Relaxed structures: CsVAs2Te7

Films of CsVAs2Te7 with (100) faces were cut to different thicknesses. Each has the bulk's composition, and bare surfaces. Indices refer to the conventional cell of the ordered crystal (C2). The in-plane lattice was held at the bulk's, and all atoms relaxed.

The (100) surface of CsVAs2Te7 (C2), 5.3 Å film, relaxed in PBE:
11
Lattice="11.7015 0 0 0 7.6205 0 0 0 17.4847" pbc="T T F"
Te 10.299 2.398 6.613
Te 11.112 4.92 7.299
Te 1.786 1.225 7.385
As 4.11 0.654 8.347
V 0.151 2.794 8.742
Te 5.417 2.794 8.742
Cs 7.83 6.604 8.742
As 4.11 4.934 9.138
Te 1.786 4.363 10.1
Te 11.112 0.668 10.185
Te 10.299 3.19 10.872

The (100) surface of CsVAs2Te7 (C2), 10.6 Å film, spin-polarized, relaxed in PBE:
22
Lattice="11.7015 0 0 0 7.6205 0 0 0 22.7876" pbc="T T F"
As 4.325 1.974 6.942
Te 1.842 1.805 7.226
Te 0.022 5.149 7.294
Te 10.048 1.62 7.726
Cs 6.787 6.934 8.603
V 0.199 3.166 8.849
Te 5.609 3.151 8.843
Te 11.036 7.151 9.243
Te 10.278 4.198 10.827
Te 1.802 3.59 10.926
As 4.362 2.927 11.166
As 10.213 1.645 11.622
Te 7.653 0.981 11.862
Te 4.427 0.373 11.96
Te 5.185 5.041 13.544
V 6.049 1.406 13.939
Te 11.46 1.421 13.944
Cs 0.936 5.259 14.184
Te 4.197 2.952 15.062
Te 5.873 7.044 15.494
Te 7.693 2.767 15.561
As 10.176 2.598 15.846

The (100) surface of CsVAs2Te7 (C2), 15.9 Å film, spin-polarized, relaxed in PBE:
33
Lattice="11.7015 0 0 0 7.6205 0 0 0 28.0904" pbc="T T F"
As 4.075 1.457 6.976
Te 1.571 1.412 7.227
Te 11.531 4.805 7.183
Te 9.715 1.206 7.962
Te 5.385 2.933 8.637
V 11.671 2.846 8.777
Te 10.975 6.718 9.216
Cs 6.744 6.786 9.47
Te 1.301 3.636 10.914
As 4.115 2.839 10.997
Te 10.087 3.752 10.964
As 10.44 1.274 11.996
Te 4.547 0.606 12.307
Te 5.957 4.008 12.486
Te 8.27 0.213 13.009
Te 0.337 1.778 14.045
V 6.304 1.778 14.045
Cs 2.174 5.588 14.045
Te 8.27 3.343 15.081
Te 5.957 7.168 15.604
Te 4.547 2.95 15.783
As 10.44 2.282 16.094
As 4.115 0.717 17.093
Te 10.087 7.425 17.127
Te 1.301 7.54 17.176
Cs 6.744 4.39 18.62
Te 10.975 4.458 18.875
V 11.671 0.709 19.313
Te 5.385 0.623 19.454
Te 9.715 2.349 20.129
Te 1.571 2.144 20.863
Te 11.531 6.371 20.907
As 4.075 2.099 21.114
